Relaxed structures: TaSn2

In TaSn2, every Sn atom was replaced by Ge or Pb. Each began in the structure of TaSn2, and the atoms and the lattice relaxed within its symmetry.

TaGe2 (Fddd), relaxed in r2SCAN (VASP):
{"group": "Fddd", "origin": 2, "cell": {"a": 5.226, "b": 9.772, "c": 16.988}, "sites": [["Ge", "16f", 0.125, 0.3105, 0.625], ["Ge", "16g", 0.125, 0.125, 0.0447], ["Ta", "16g", 0.125, 0.125, 0.5038]]}

TaGe2 (Fddd), relaxed in PBEsol (VASP):
{"group": "Fddd", "origin": 2, "cell": {"a": 5.209, "b": 9.632, "c": 16.975}, "sites": [["Ge", "16f", 0.125, 0.3104, 0.625], ["Ge", "16g", 0.125, 0.125, 0.0448], ["Ta", "16g", 0.125, 0.125, 0.5035]]}

TaPb2 (Fddd), relaxed in PBEsol (VASP):
{"group": "Fddd", "origin": 2, "cell": {"a": 5.797, "b": 9.912, "c": 19.703}, "sites": [["Pb", "16f", 0.125, 0.2931, 0.125], ["Pb", "16g", 0.125, 0.125, 0.5429], ["Ta", "16g", 0.125, 0.125, 0.2527]]}

TaPb2 (Fddd), held on the lattice of TaSn2, relaxed in r2SCAN (VASP):
{"group": "Fddd", "origin": 2, "cell": {"a": 5.683, "b": 9.812, "c": 19.271}, "sites": [["Pb", "16f", 0.125, 0.2938, 0.625], ["Pb", "16g", 0.125, 0.125, 0.0439], ["Ta", "16g", 0.125, 0.125, 0.4978]]}

TaPb2 (Fddd), held on the lattice of TaSn2, relaxed in PBEsol (VASP):
{"group": "Fddd", "origin": 2, "cell": {"a": 5.629, "b": 9.744, "c": 19.127}, "sites": [["Pb", "16f", 0.125, 0.2945, 0.625], ["Pb", "16g", 0.125, 0.125, 0.044], ["Ta", "16g", 0.125, 0.125, 0.4982]]}
